Relaxed structures: TiCu

Films of TiCu with (100) faces were cut to different thicknesses. Each has the bulk's composition, and bare surfaces. The in-plane lattice was held at the bulk's, and all atoms relaxed.

TiCu (P4/nmm), relaxed in RPBE (VASP):
{"group": "P4/nmm", "origin": 2, "cell": {"a": 3.156, "c": 5.986}, "sites": [["Cu", "2c", 0.25, 0.25, 0.8888], ["Ti", "2c", 0.25, 0.25, 0.3564]]}

The (100) surface of TiCu (P4/nmm), 4.7 Å film, relaxed in PBE (GPAW):
6
Lattice="3.1277 0 0 0 5.9214 0 0 0 16.1242" pbc="T T F"
Ti 0 2.179 6.587
Cu 0 5.214 6.566
Cu 1.564 0.653 8.062
Ti 1.564 3.776 8.062
Ti 0 2.179 9.537
Cu 0 5.214 9.558

The (100) surface of TiCu (P4/nmm), 4.7 Å film, relaxed in RPBE (VASP):
6
Lattice="3.1557 0 0 0 5.9853 0 0 0 16.1242" pbc="T T F"
Cu 0 5.265 6.541
Ti 0 2.21 6.582
Cu 1.578 0.656 8.062
Ti 1.578 3.818 8.062
Ti 0 2.21 9.543
Cu 0 5.265 9.584

The (100) surface of TiCu (P4/nmm), 6.2 Å film, relaxed in PBE (GPAW):
8
Lattice="3.1277 0 0 0 5.9214 0 0 0 17.6863" pbc="T T F"
Cu 0 5.173 6.521
Ti 0 2.184 6.588
Cu 1.564 0.644 7.973
Ti 1.564 3.825 8.07
Ti 0 2.096 9.616
Cu 0 5.277 9.713
Ti 1.564 3.738 11.099
Cu 1.564 0.748 11.166

The (100) surface of TiCu (P4/nmm), 6.2 Å film, relaxed in RPBE (VASP):
8
Lattice="3.1557 0 0 0 5.9853 0 0 0 17.6863" pbc="T T F"
Cu 0 5.219 6.49
Ti 0 2.216 6.582
Cu 1.578 0.645 7.957
Ti 1.578 3.867 8.072
Ti 0 2.118 9.615
Cu 0 5.34 9.729
Ti 1.578 3.77 11.104
Cu 1.578 0.766 11.196

The (100) surface of TiCu (P4/nmm), 7.8 Å film, relaxed in PBE (GPAW):
10
Lattice="3.1277 0 0 0 5.9214 0 0 0 19.2484" pbc="T T F"
Cu 0 5.171 6.543
Ti 0 2.212 6.566
Cu 1.564 0.66 7.953
Ti 1.564 3.799 8.084
Ti 0 2.071 9.624
Cu 0 5.302 9.624
Ti 1.564 3.799 11.165
Cu 1.564 0.66 11.295
Ti 0 2.212 12.683
Cu 0 5.171 12.705

The (100) surface of TiCu (P4/nmm), 7.8 Å film, relaxed in RPBE (VASP):
10
Lattice="3.1557 0 0 0 5.9853 0 0 0 19.2484" pbc="T T F"
Ti 0 2.24 6.55
Cu 0 5.221 6.508
Cu 1.578 0.666 7.938
Ti 1.578 3.839 8.072
Ti 0 2.1 9.624
Cu 0 5.361 9.624
Ti 1.578 3.839 11.176
Cu 1.578 0.666 11.31
Ti 0 2.24 12.699
Cu 0 5.221 12.741

The (100) surface of TiCu (P4/nmm), 9.4 Å film, relaxed in RPBE (VASP):
12
Lattice="3.1557 0 0 0 5.9853 0 0 0 20.8105" pbc="T T F"
Ti 0 2.223 6.55
Cu 0 5.218 6.494
Cu 1.578 0.663 7.948
Ti 1.578 3.838 8.054
Ti 0 2.115 9.625
Cu 0 5.339 9.611
Cu 1.578 0.647 11.199
Ti 1.578 3.871 11.186
Ti 0 2.147 12.757
Cu 0 5.322 12.863
Cu 1.578 0.767 14.317
Ti 1.578 3.762 14.261
